Magnetic moments of Er2FeC4 (Ibam)

The starting structure is Materials Project mp-9977.

Method
VASP relaxed the atoms and the lattice in PBE, with PBE PAW potentials (C, Fe_pv, Er_3), a 520 eV cutoff, Gaussian smearing of 0.1 eV and 6×6×6 k-points along the computed cell's own vectors. The spins are collinear and spin–orbit coupling is left out, so no moment has an orbital part. An atom's moment is the part within a sphere round it, so the atoms' moments needn't add up to the cell's.

Computing times, on virtual CPUs of a shared Intel Xeon server
Method | k-points | Work | Runs | Total CPU time
PBE (VASP) | 6×6×6 | 1 cell of 14 atoms, relaxed | 5 | 4.5 h
A total includes any relaxation, mostly from another method's geometry, and further runs for band edges, spin states, other properties or references, whose cells and meshes can differ.

The 4f electrons of Er are frozen in the core, as in Er³⁺, so no computed moment includes theirs. By Hund's rules the free ion has 9 μB, from spin and orbit together, and a crystal's field can lower that. The PBE formation energy is against the pure elements, each relaxed by the same method, and has no fitted corrections. In a test on known compounds, such values lay typically 0.05 eV per atom from measured enthalpies, and over 0.18 in one case of ten. It doesn't show whether the crystal is stable against other compounds.

Structure
The crystal is orthorhombic (Ibam). Its 14-atom cell in POSCAR format:
Er2FeC4
1.0
-3.722 4.7482 2.4959
3.722 -4.7482 2.4959
3.722 4.7482 -2.4959
C Fe Er
8 2 4
Direct
0.0782 0.1658 0.244
0.9218 0.8342 0.756
0.4218 0.6658 0.0875
0.5782 0.3342 0.9125
0.1294 0.3387 0.4682
0.8706 0.6613 0.5318
0.6294 0.1613 0.7907
0.3706 0.8387 0.2093
0.75 0.75 0
0.25 0.25 0
0.3556 0.1556 0.5112
0.6444 0.8444 0.4888
0.1444 0.6556 0.8001
0.8556 0.3444 0.1999

Spin moments in μB, without the 4f electrons of Er, in the same order of atoms:
PBE: 0.00 0.00 0.00 0.00 0.00 0.00 0.00 0.00 0.00 0.00 0.00 0.00 0.00 0.00

Results
Property | Method and value
Net spin moment of the 14-atom cell, without the 4f electrons of Er | PBE gives 0.00 μB
Formation energy | PBE gives −0.316 eV/atom
Volume | PBE gives 12.60 Å³ per atom

In PBE the state given has no atom with a moment of 0.1 μB or more, and no gap or one of under 0.1 eV. Its spins started with sizes of 3 μB on Fe. The crystal was first relaxed from a start with parallel spins, and two other patterns of signs were then tried at that geometry. Both ended with much the same moments as the first. An order that wasn't tried may lie lower. The relaxation kept the symmetry of the atoms and their starting spins. Any distortions of under 0.02 Å were then averaged out.